Relaxed structures: SrTiVO5

In SrTiVO5, one Sr atom in 4 was replaced by Rb, Ba or La. All runs used one cell of 32 atoms, in which the atoms and the lattice relaxed.

SrTiVO5 (C2/c), spin-polarized, relaxed in r2SCAN:
{"group": "C2/c", "cell": {"a": 6.719, "b": 9.227, "c": 7.216, "beta": 112.02}, "sites": [["O", "4e", 0, 0.059, 0.75], ["O", "8f", 0.0923, 0.2017, 0.1013], ["O", "8f", 0.1877, 0.4381, 0.4172], ["Sr", "4e", 0, 0.3266, 0.75], ["Ti", "4a", 0, 0, 0], ["V", "4e", 0, 0.3179, 0.25]]}

SrTiVO5 (C2/c), spin-polarized, relaxed in PBEsol:
{"group": "C2/c", "cell": {"a": 6.839, "b": 9.112, "c": 7.24, "beta": 113.5}, "sites": [["O", "4e", 0, 0.0582, 0.75], ["O", "8f", 0.0964, 0.2074, 0.1027], ["O", "8f", 0.1937, 0.4348, 0.4103], ["Sr", "4e", 0, 0.3255, 0.75], ["Ti", "4a", 0, 0, 0], ["V", "4e", 0, 0.3158, 0.25]]}

Rb substituting for Sr in SrTiVO5 (C2/c), 1 in 4, spin-polarized, relaxed in r2SCAN (doubtful: the cells may differ in a second way, such as a distortion that only some of them made, so their differences needn't come from the stated change):
32
Lattice="-6.9268 0 -0.002 0.6326 -4.6406 6.6471 0.6326 4.6406 6.6471" pbc="T T T"
O -0.695 -0.563 1.694
O -3.324 -0.569 2.689
O -1.864 1.851 2.653
Ti -1.607 -0.009 3.231
O -1.2 -1.979 3.945
O -6.479 0.867 3.913
O -4.481 2.766 4.016
V -2.123 -2.989 4.985
Rb -5.587 -1.502 4.984
O -2.123 0.457 4.985
V -5.587 1.817 4.984
Sr -2.123 2.976 4.985
O -1.191 -4.039 5.967
O -3.046 -1.979 6.024
O 0.235 2.766 5.954
O -4.694 0.867 6.055
Ti -6.173 -4.613 6.683
Ti -2.639 -0.009 6.738
O -4.416 4.034 7.186
O -0.922 -0.569 7.28
O -2.382 1.851 7.316
O -5.938 -2.846 7.403
Sr -3.603 -3.023 8.34
O -3.551 -0.563 8.275
Sr -0.01 1.618 8.276
V -3.541 2.879 8.259
V -0.073 -1.761 8.357
O -4.602 1.794 9.211
O 0.803 -0.607 9.43
Ti -4.367 0.028 9.931
O -2.422 0.601 10.649
O -4.954 0.444 11.631

Rb substituting for Sr in SrTiVO5 (C2/c), 1 in 4, spin-polarized, relaxed in PBEsol:
32
Lattice="-6.9123 0 0.0621 0.5698 -4.5897 6.6332 0.5698 4.5897 6.6332" pbc="T T T"
O -0.702 -0.545 1.692
O -3.297 -0.577 2.69
Ti -1.498 -0.004 3.299
O -1.225 -1.936 3.941
O -6.572 0.789 3.992
O -4.519 2.687 4.027
V -2.165 -2.932 4.998
Rb -5.621 -1.532 5.029
O -2.165 0.493 4.998
V -5.621 1.759 5.029
Sr -2.165 2.948 4.998
O -1.232 -4.018 5.984
O 0.189 2.687 5.97
O -3.105 -1.936 6.055
O -4.67 0.789 6.066
Ti -6.312 -4.575 6.705
Ti -2.831 -0.004 6.697
O -1.032 -0.577 7.306
O -4.496 3.969 7.275
O -2.467 1.908 7.352
O -6.025 -2.758 7.471
Sr -3.655 -2.984 8.344
V -0.172 -1.707 8.329
O -3.627 -0.545 8.304
Sr -0.104 1.606 8.285
V -3.588 2.882 8.301
O -4.647 1.832 9.221
O -1.293 -2.681 9.278
O 0.736 -0.621 9.355
Ti -4.36 0.014 9.987
O -2.528 0.572 10.646
O -5.051 0.408 11.662

Ba substituting for Sr in SrTiVO5 (C2/c), 1 in 4, spin-polarized, relaxed in PBEsol:
32
Lattice="-6.8689 0 0.0408 0.5863 -4.5899 6.6586 0.5863 4.5899 6.6586" pbc="T T T"
Ti -6.855 -0.003 0.057
O -0.702 -0.541 1.69
O -3.309 -0.58 2.743
Ti -1.488 0.003 3.314
O -1.143 -1.913 3.972
O -6.49 0.713 3.988
O -4.48 2.689 4.026
V -2.136 -2.928 5.009
Ba -5.571 -1.562 5.03
O -2.136 0.515 5.009
V -5.571 1.75 5.03
Sr -2.136 2.969 5.009
O -1.229 -4.01 6.039
O -3.13 -1.913 6.047
O 0.208 2.689 5.992
O -4.652 0.713 6.071
Ti -2.784 0.003 6.704
O -0.963 -0.58 7.275
O -4.432 3.974 7.271
O -5.935 -2.734 7.429
O -2.439 1.9 7.366
O -3.571 -0.541 8.328
Sr -0.101 1.601 8.32
V -3.547 2.887 8.325
Sr -3.585 -2.989 8.357
V -0.139 -1.703 8.352
O -1.247 -2.69 9.311
O -4.62 1.856 9.288
O 0.746 -0.616 9.406
Ti -4.287 -0.003 10.002
O -2.457 0.58 10.638
O -4.984 0.468 11.688

La substituting for Sr in SrTiVO5 (C2/c), 1 in 4, spin-polarized, relaxed in r2SCAN:
32
Lattice="-6.7135 0 -0.009 0.6221 -4.6067 6.7062 0.6221 4.6067 6.7062" pbc="T T T"
O -0.682 -0.532 1.676
O -3.231 -0.584 2.827
Ti -1.401 0.014 3.35
O -6.192 0.505 3.917
O -0.971 -1.859 4.049
O -4.378 2.746 4.014
V -2.051 -2.933 5.026
La -5.408 -1.626 5.022
O -2.051 0.554 5.026
V -5.408 1.675 5.022
Sr -2.051 3.019 5.026
O -3.131 -1.859 6.004
O 0.276 2.746 6.039
O -4.623 0.505 6.127
O -1.255 -4.033 6.172
Ti -2.701 0.014 6.703
Ti 0.619 4.584 6.722
O -0.871 -0.584 7.226
O -5.718 -2.709 7.325
O -4.231 4.051 7.25
O -2.401 1.859 7.362
Sr -3.394 -3.007 8.362
V -0.05 -1.679 8.383
O -3.42 -0.532 8.376
Sr -0.085 1.6 8.397
V -3.43 2.928 8.376
O -1.078 -2.748 9.397
O -4.475 1.898 9.425
O 0.751 -0.556 9.509
Ti -4.098 -0.023 10.037
O -2.225 0.573 10.587
O -4.786 0.599 11.728

La substituting for Sr in SrTiVO5 (C2/c), 1 in 4, spin-polarized, relaxed in PBEsol:
32
Lattice="-6.8061 0 0.0421 0.5798 -4.5551 6.6559 0.5798 4.5551 6.6559" pbc="T T T"
O -0.709 -0.522 1.667
O -3.25 -0.6 2.789
Ti -1.421 0.011 3.345
O -0.993 -1.879 4.041
O -6.346 0.509 3.965
O -4.453 2.681 4.031
V -2.117 -2.88 5.008
La -5.521 -1.618 5.029
O -2.117 0.541 5.008
V -5.521 1.669 5.029
Sr -2.117 2.976 5.008
O -3.242 -1.879 5.974
O 0.218 2.681 5.984
O -1.267 -3.963 6.095
O -4.695 0.509 6.093
Ti -2.814 0.011 6.671
Ti 0.571 4.534 6.67
O -0.985 -0.6 7.226
O -5.834 -2.638 7.33
O -2.48 1.878 7.345
O -4.384 3.987 7.276
Sr -3.505 -2.966 8.342
V -0.116 -1.672 8.321
O -3.526 -0.522 8.348
Sr -0.15 1.589 8.329
V -3.539 2.883 8.351
O -1.175 -2.677 9.326
O 0.729 -0.568 9.395
O -4.628 1.917 9.384
Ti -4.226 -0.021 10.001
O -2.388 0.593 10.576
O -4.941 0.593 11.685
